Crystal record: Y6AsSe5 (C2/m)

The starting structure is a calculated one from the Alexandria database (agm006121023).

How was it computed?
We optimised the atoms and lattice with plane-wave r2SCAN in our DFT code, keeping the symmetry. We then ran the hybrid HSE06 (our DFT code) on the result. For comparison we relaxed it with PBEsol (our DFT code) and the machine-learned potential PET-OMAD-S.

Computing times, on virtual CPUs of a shared AMD EPYC server
Method | k-points | One run
r2SCAN (our DFT code) | 6×6×5 | 1.9 min on 1 CPU
r2SCAN (VASP) | 6×6×5 | not given
PBEsol (our DFT code) | 6×6×5 | 75 s on 1 CPU
r2SCAN+SOC (our DFT code) | 6×6×5 | 78 s on 4 CPUs
HSE06 (our DFT code) | 6×6×5 | 50 s on 12 CPUs
HSE12s (our DFT code) | 6×6×5 | 55 s on 12 CPUs
PET-OMAD-S | n/a | under 1 s on 1 CPU
One run is the wall time to compute the 12-atom cell from scratch, at fixed geometry with those k-points, plus any analysis of its bands, orbitals and charges, which differs between methods.

HSE06 tends to make a metal's bands too wide and its moments too large, so a GGA is often nearer to measurement. The density of states is a broadened average over interpolated bands, and can be 20% or more from the value at the Fermi level itself.

Where are the atoms?
The crystal is monoclinic (C2/m). Its primitive cell in extended XYZ format, in Å:
12
Lattice="3.5366 -6.1201 0 3.5366 6.1201 0 -2.3529 0 6.6729" pbc="T T T"
As 0 0 0
Se 2.36 0 3.336
Se 3.537 -2.038 0
Se 3.537 2.038 0
Se 2.36 -4.05 3.336
Se 2.36 4.05 3.336
Y -0.058 0 5.05
Y 4.779 0 1.623
Y 1.148 1.987 1.618
Y 3.573 -1.987 5.054
Y 3.573 1.987 5.054
Y 1.148 -1.987 1.618

What does the calculation predict?
Formation energy (eV/atom): r2SCAN gives −2.031, PBEsol gives −1.846, PET-OMAD-S gives −1.843
Volume per atom (Å³): r2SCAN gives 24.07, PBEsol gives 23.17, PET-OMAD-S gives 23.15
Bulk modulus (GPa): PBEsol gives 85, PET-OMAD-S gives 84
Density of states within 0.4 eV of E_F (states/eV per atom): r2SCAN gives 0.42, HSE06 gives 0.37, PBEsol gives 0.43
Shear modulus (GPa): PBEsol gives 40, PET-OMAD-S gives 30
Debye temperature from elasticity (K): PBEsol gives 301, PET-OMAD-S gives 261
Highest phonon at Γ (cm⁻¹): PBEsol gives 227, PET-OMAD-S gives 219

It has no band gap in r2SCAN, and the states at the Fermi level are mainly Y d. It has none in HSE06 or HSE12s either.

What is known of its stability?
At 0 K, PBEsol finds no imaginary vibration at the zone centre.